Ti3Rh3Co2 (Pbam)

The starting structure is that of Ti3Rh5 (Pbam), with the Rh on one of its sites replaced by Co.

Method
VASP relaxed the atoms and the lattice in PBE, with PBE PAW potentials (Ti_pv, Co, Rh_pv), a 520 eV cutoff, Gaussian smearing of 0.1 eV and 5×3×7 k-points along the computed cell's own vectors. The spins are collinear and spin–orbit coupling is left out, so no moment has an orbital part. An atom's moment is the part within a sphere round it, so the atoms' moments needn't add up to the cell's.

Computing times, on virtual CPUs of a shared server
Method | k-points | Work | Runs | Total CPU time
PBE (VASP) | 5×3×7 | 1 cell of 16 atoms, relaxed | 4 | 2.8 h
A total includes any relaxation, mostly from another method's geometry, and further runs for band edges, spin states, other properties or references, whose cells and meshes can differ.

The PBE formation energy is against the pure elements, each relaxed by the same method, and has no fitted corrections. In a test on known compounds, such values lay typically 0.05 eV per atom from measured enthalpies, and over 0.18 in one case of ten. It doesn't show whether the crystal is stable against other compounds.

Results
Net spin moment of the 16-atom cell: PBE gives 0.01 μB
Formation energy: PBE gives −0.582 eV/atom
Volume: PBE gives 13.72 Å³ per atom

In PBE the state given has no atom with a moment of 0.1 μB or more, and no gap or one of under 0.1 eV. Its spins started with sizes of 2.5 μB on Co. The crystal was first relaxed from a start with parallel spins, and two other patterns of signs were then tried at that geometry. Both ended with much the same moments as the first. An order that wasn't tried may lie lower. The relaxation kept the symmetry of the atoms and their starting spins. Any distortions of under 0.02 Å were then averaged out.

Structure
The crystal is orthorhombic (Pbam). Its 16-atom cell in extended XYZ format, in Å:
16
Lattice="5.3107 0 0 0 10.2569 0 0 0 4.0288" pbc="T T T"
Ti 0 0 0
Ti 2.655 5.128 0
Ti 1.829 1.473 2.014
Ti 3.482 8.783 2.014
Ti 4.484 3.655 2.014
Ti 0.827 6.602 2.014
Co 1.714 4.04 2.014
Co 3.597 6.217 2.014
Co 4.369 1.089 2.014
Co 0.942 9.168 2.014
Rh 0 5.128 0
Rh 2.655 0 0
Rh 0.59 2.462 0
Rh 4.721 7.795 0
Rh 3.245 2.666 0
Rh 2.066 7.591 0

Spin moments in μB, in the same order of atoms:
PBE: 0.00 0.00 0.00 0.00 0.00 0.00 0.00 0.00 0.00 0.00 0.00 0.00 0.00 0.00 0.00 0.00